Crystal record: Al6N3As2Bi (Cm)

This crystal was built from Ga6N3As2Sb (Cm; itself made from GaAs by substitution) by replacing Ga by Al, then replacing Sb by Bi.

How was it computed?
The geometry is from r2SCAN (VASP, 520 eV cutoff) under symmetry constraints. Values from PBEsol (VASP) and the machine-learned potential PET-MAD-S 1.6 follow a separate relaxation.

Computing times, on virtual CPUs of a shared Intel Xeon server
Method | k-points | One run
r2SCAN (VASP) | 9×9×9 | not given
r2SCAN (GPAW) | 9×9×9 | 2.7 h on 8 CPUs
PBEsol (VASP) | 9×9×9 | not given
r2SCAN-L (VASP) | 9×9×9 | not given
PET-MAD-S 1.6 | n/a | under 1 s on 1 CPU
One run is the wall time to compute the 12-atom cell from scratch, at fixed geometry with those k-points, plus any analysis of its bands, orbitals and charges, which differs between methods.

A machine-learned potential finds that this structure, once disturbed, distorts and gains at least 8 meV per atom. The density of states is a broadened average over interpolated bands, and can be 20% or more from the value at the Fermi level itself.

Where are the atoms?
The crystal is monoclinic (Cm). Its primitive cell in extended XYZ format, in Å:
12
Lattice="0 -3.3357 0 -5.8053 1.6678 -0.0297 -1.6328 1.6678 -10.5686" pbc="T T T"
N -3.63 -1.668 -0.856
N -1.149 0 -2.237
N -1.501 -1.668 -4.973
Al -5.642 1.668 -0.801
Al -0.849 -1.668 -3.211
Al -3.38 -1.668 -5.26
Al -1.364 0 -5.919
Al -4.404 0 -9.753
Al -2.993 0 -1.682
As -4.287 0 -3.733
As -2.011 0 -9.659
Bi -4.938 1.668 -7.542

What does the calculation predict?
Property | r2SCAN | PBEsol | PET-MAD-S 1.6
Formation energy (eV/atom) | −0.617 | −0.524 | −0.594
Volume per atom (Å³) | 17.04 | 16.94 | 17.28
Bulk modulus (GPa) | n/a | n/a | 84
Density of states within 0.4 eV of E_F (states/eV per atom) | 0.19 | 0.23 | n/a

It has no band gap in r2SCAN. With 11×11×11 k-points in place of 9×9×9, r2SCAN gives a density of states within 0.4 eV of E_F of 0.22 states/eV per atom.

What is known of its stability?
At 0 K, PET-MAD-S 1.6 finds no imaginary vibration in a supercell of 24 atoms.